Crystal record: CsLiPb2Br6 (P4/mmm)

This crystal was built from CsRbPb2I6 (P4/mmm; itself made from CsPbI3 by substitution) by replacing Rb by Na, then replacing I by Br, then replacing Na by Li.

How was it computed?
We optimised the atoms and lattice with plane-wave PBEsol in VASP, keeping the symmetry. We then ran the hybrid HSE06@PBE (GPAW) and r2SCAN (VASP) on the result. For comparison we relaxed it with the machine-learned potential PET-OMAD-S.

Computing times, on virtual CPUs of a shared server
Method | k-points | One run
PBEsol (VASP) | 4×4×2 | not given
r2SCAN (VASP) | 4×4×2 | not given
HSE06@PBE (GPAW) | 2×2×1 | 43 s on 2 CPUs
PET-OMAD-S | n/a | under 1 s on 1 CPU
One run is the wall time to compute the 10-atom cell from scratch, at fixed geometry with those k-points, plus any analysis of its bands, orbitals and charges, which differs between methods.

A machine-learned potential finds that this structure, once disturbed, distorts and gains at least 145 meV per atom. Spin-orbit coupling is left out of the properties listed below, though the crystal holds Pb. The formation energy's elemental references include the Br2 molecule.

Where are the atoms?
The crystal is tetragonal (P4/mmm). Its primitive cell in extended XYZ format, in Å:
10
Lattice="5.8486 0 0 0 5.8486 0 0 0 11.7202" pbc="T T T"
Li 2.924 2.924 0
Br 0 0 0
Br 0 2.924 9.011
Br 2.924 0 9.011
Br 0 0 5.86
Br 0 2.924 2.709
Br 2.924 0 2.709
Cs 2.924 2.924 5.86
Pb 0 0 8.83
Pb 0 0 2.89

Pb has 6 Br at 2.89 to 2.97 Å.

What is known of its stability?
At 0 K, PET-OMAD-S finds it unstable, with imaginary vibration at the zone centre (down to 160i cm⁻¹).

What does the calculation predict?
Property | Method and value
Band gap (eV) | PBEsol gives 1.50, HSE06@PBE gives 2.17, r2SCAN gives 1.98
Formation energy (eV/atom) | PBEsol gives −1.168, PET-OMAD-S gives −1.166
Volume per atom (Å³) | PBEsol gives 40.09, PET-OMAD-S gives 39.98
Harmonic-mean electron mass (m_e) | PBEsol gives 0.200
Harmonic-mean hole mass (m_e) | PBEsol gives 0.15

In PBEsol the gap is direct; the valence edge is mainly Br p and Pb s; the conduction edge is mainly Pb p.